Relaxed structures: Ge5SiN8

The amount of S in Ge5SiN8 was varied, by putting it in place of one N atom (next to 3 Ge) in cells of 28 and 14 atoms. In each cell the atoms and the lattice relaxed.

S substituting for N (next to 3 Ge) in Ge5SiN8 (I-4), 6.25% S, relaxed in PBEsol (Quantum ESPRESSO):
28
Lattice="0.0354 0.0125 6.7283 -0.0245 -6.9645 -0.0135 6.8953 0.025 0.0355" pbc="T T T"
Si 3.452 -3.471 0.033
S 1.875 -0.047 0.578
N 5.023 -6.76 0.685
Ge 5.995 -5.184 0.877
Ge 0.793 -1.944 0.895
N 4.881 -3.661 1.041
N 1.975 -3.375 1.035
Ge 3.629 -6.925 1.862
N 0.131 -5.494 2.396
N 6.666 -1.52 2.426
Ge 5.136 -2.588 2.53
Ge 1.725 -4.47 2.574
N 3.331 -5.406 2.832
N 3.653 -1.542 2.781
Si 6.89 -0.026 3.358
N 5.388 -3.62 4.006
N 1.546 -3.326 4.048
Ge 4.462 -5.172 4.288
Ge 2.551 -1.758 4.262
N 1.461 -0.25 4.253
N 5.437 -6.775 4.374
Ge 6.855 -3.381 5.051
Ge 1.684 -5.673 5.343
N 3.388 -4.903 5.771
N 3.652 -1.987 5.783
Ge 5.175 -0.869 5.921
N 0.116 -4.915 6.042
N 6.693 -1.918 6.131

S substituting for N (next to 3 Ge) in Ge5SiN8 (I-4), 12.5% S, relaxed in PBEsol (Quantum ESPRESSO):
14
Lattice="-3.5014 -3.5979 3.3976 3.5594 3.5175 3.375 -3.5299 3.5683 -3.4545" pbc="T T T"
N -3.701 2.016 -1.074
N -1.877 0.156 0.59
S -5.231 0.073 0.747
Ge -0.903 1.75 0.835
N -2.025 3.328 0.817
Ge 1.001 5.103 0.886
Ge -3.274 0.02 1.759
Ge -1.764 4.604 2.146
N 0.03 1.527 2.517
Ge 1.809 2.442 2.53
N -3.345 -1.573 2.67
N -3.556 1.51 2.772
Si -0.018 -0.07 3.359
N -1.449 -0.033 4.407
